Relaxed structures: HfO2

A uniaxial stress strained HfO2 along [100]. Positive strain is tensile. The atoms and the rest of the lattice relaxed, so that the only stress is the imposed one.

HfO2 (P42/nmc), relaxed in vdW-DF2 (SIESTA):
{"group": "P4_2/nmc", "origin": 2, "cell": {"a": 3.651, "c": 5.407}, "sites": [["Hf", "2b", 0.25, 0.75, 0.75], ["O", "4d", 0.25, 0.25, 0.4342]]}

HfO2 (P42/nmc), -1.6% uniaxial strain along [100], relaxed in r2SCAN (our DFT code):
{"group": "Pmmn", "origin": 2, "cell": {"a": 3.52, "b": 3.612, "c": 5.212}, "sites": [["Hf", "2a", 0.25, 0.25, 0.2479], ["O", "2b", 0.25, 0.75, 0.0548], ["O", "2b", 0.25, 0.75, 0.5526]]}

HfO2 (P42/nmc), -1.6% uniaxial strain along [100], relaxed in PBEsol (our DFT code):
{"group": "Pmmn", "origin": 2, "cell": {"a": 3.51, "b": 3.602, "c": 5.175}, "sites": [["Hf", "2a", 0.25, 0.25, 0.2481], ["O", "2b", 0.25, 0.75, 0.051], ["O", "2b", 0.25, 0.75, 0.5483]]}

HfO2 (P42/nmc), -1.6% uniaxial strain along [100], relaxed in vdW-DF2 (SIESTA):
{"group": "Pmmn", "origin": 2, "cell": {"a": 3.593, "b": 3.689, "c": 5.419}, "sites": [["Hf", "2a", 0.25, 0.25, 0.247], ["O", "2b", 0.25, 0.75, 0.066], ["O", "2b", 0.25, 0.75, 0.5652]]}

HfO2 (P42/nmc), -0.8% uniaxial strain along [100], relaxed in r2SCAN (our DFT code):
{"group": "Pmmn", "origin": 2, "cell": {"a": 3.548, "b": 3.594, "c": 5.207}, "sites": [["Hf", "2a", 0.25, 0.25, 0.2489], ["O", "2b", 0.25, 0.75, 0.0542], ["O", "2b", 0.25, 0.75, 0.5532]]}

HfO2 (P42/nmc), -0.8% uniaxial strain along [100], relaxed in PBEsol (our DFT code):
{"group": "Pmmn", "origin": 2, "cell": {"a": 3.539, "b": 3.584, "c": 5.17}, "sites": [["Hf", "2a", 0.25, 0.25, 0.2491], ["O", "2b", 0.25, 0.75, 0.0504], ["O", "2b", 0.25, 0.75, 0.5491]]}

HfO2 (P42/nmc), -0.8% uniaxial strain along [100], relaxed in vdW-DF2 (SIESTA):
{"group": "Pmmn", "origin": 2, "cell": {"a": 3.622, "b": 3.67, "c": 5.412}, "sites": [["Hf", "2a", 0.25, 0.25, 0.2485], ["O", "2b", 0.25, 0.75, 0.0658], ["O", "2b", 0.25, 0.75, 0.5655]]}

HfO2 (P42/nmc), +0.8% uniaxial strain along [100], relaxed in r2SCAN (our DFT code):
{"group": "Pmmn", "origin": 2, "cell": {"a": 3.56, "b": 3.605, "c": 5.199}, "sites": [["Hf", "2a", 0.25, 0.25, 0.2489], ["O", "2b", 0.25, 0.75, 0.0545], ["O", "2b", 0.25, 0.75, 0.5535]]}

HfO2 (P42/nmc), +0.8% uniaxial strain along [100], relaxed in PBEsol (our DFT code):
{"group": "Pmmn", "origin": 2, "cell": {"a": 3.55, "b": 3.596, "c": 5.163}, "sites": [["Hf", "2a", 0.25, 0.25, 0.2491], ["O", "2b", 0.25, 0.75, 0.0507], ["O", "2b", 0.25, 0.75, 0.5495]]}

HfO2 (P42/nmc), +0.8% uniaxial strain along [100], relaxed in vdW-DF2 (SIESTA):
{"group": "Pmmn", "origin": 2, "cell": {"a": 3.633, "b": 3.68, "c": 5.405}, "sites": [["Hf", "2a", 0.25, 0.25, 0.2485], ["O", "2b", 0.25, 0.75, 0.0662], ["O", "2b", 0.25, 0.75, 0.5658]]}

HfO2 (P42/nmc), +1.6% uniaxial strain along [100], relaxed in r2SCAN (our DFT code):
{"group": "Pmmn", "origin": 2, "cell": {"a": 3.543, "b": 3.634, "c": 5.197}, "sites": [["Hf", "2a", 0.25, 0.25, 0.2479], ["O", "2b", 0.25, 0.75, 0.0552], ["O", "2b", 0.25, 0.75, 0.5533]]}

HfO2 (P42/nmc), +1.6% uniaxial strain along [100], relaxed in PBEsol (our DFT code):
{"group": "Pmmn", "origin": 2, "cell": {"a": 3.533, "b": 3.624, "c": 5.16}, "sites": [["Hf", "2a", 0.25, 0.25, 0.2481], ["O", "2b", 0.25, 0.75, 0.0516], ["O", "2b", 0.25, 0.75, 0.5491]]}

HfO2 (P42/nmc), +1.6% uniaxial strain along [100], relaxed in LDA (Quantum ESPRESSO):
{"group": "Pmmn", "origin": 2, "cell": {"a": 3.503, "b": 3.592, "c": 5.075}, "sites": [["Hf", "2a", 0.25, 0.25, 0.2485], ["O", "2b", 0.25, 0.75, 0.0441], ["O", "2b", 0.25, 0.75, 0.5411]]}

HfO2 (P42/nmc), +1.6% uniaxial strain along [100], relaxed in vdW-DF2 (SIESTA):
{"group": "Pmmn", "origin": 2, "cell": {"a": 3.615, "b": 3.709, "c": 5.403}, "sites": [["Hf", "2a", 0.25, 0.25, 0.2471], ["O", "2b", 0.25, 0.75, 0.0667], ["O", "2b", 0.25, 0.75, 0.566]]}

HfO2 (P42/nmc), +1.6% uniaxial strain along [100], other dimensions held, relaxed in r2SCAN (our DFT code):
{"group": "Pmmn", "origin": 2, "cell": {"a": 3.577, "b": 3.634, "c": 5.203}, "sites": [["Hf", "2a", 0.25, 0.25, 0.2486], ["O", "2b", 0.25, 0.75, 0.0564], ["O", "2b", 0.25, 0.75, 0.5553]]}

HfO2 (P42/nmc), +1.6% uniaxial strain along [100], other dimensions held, relaxed in PBEsol (our DFT code):
{"group": "Pmmn", "origin": 2, "cell": {"a": 3.567, "b": 3.624, "c": 5.166}, "sites": [["Hf", "2a", 0.25, 0.25, 0.2488], ["O", "2b", 0.25, 0.75, 0.0527], ["O", "2b", 0.25, 0.75, 0.5513]]}

HfO2 (P42/nmc), +1.6% uniaxial strain along [100], other dimensions held, relaxed in vdW-DF2 (SIESTA):
{"group": "Pmmn", "origin": 2, "cell": {"a": 3.651, "b": 3.709, "c": 5.409}, "sites": [["Hf", "2a", 0.25, 0.25, 0.2481], ["O", "2b", 0.25, 0.75, 0.0679], ["O", "2b", 0.25, 0.75, 0.5677]]}
